Relaxed structures: Y3MoO6

In Y3MoO6, every O atom was replaced by S or Se. Each began in the structure of Y3MoO6, and the atoms and the lattice relaxed within its symmetry.

Y3MoO6 (R-3), relaxed in PBEsol (VASP) (doubtful: a missing or small moment may come from starting with too little spin, or none):
{"group": "R-3", "cell": {"a": 9.742, "c": 9.41}, "sites": [["Mo", "3a", 0, 0, 0], ["Mo", "3b", 0, 0, 0.5], ["O", "18f", 0.0315, 0.2122, 0.9053], ["O", "18f", 0.0445, 0.1949, 0.3921], ["Y", "18f", 0.046, 0.269, 0.1626]]}
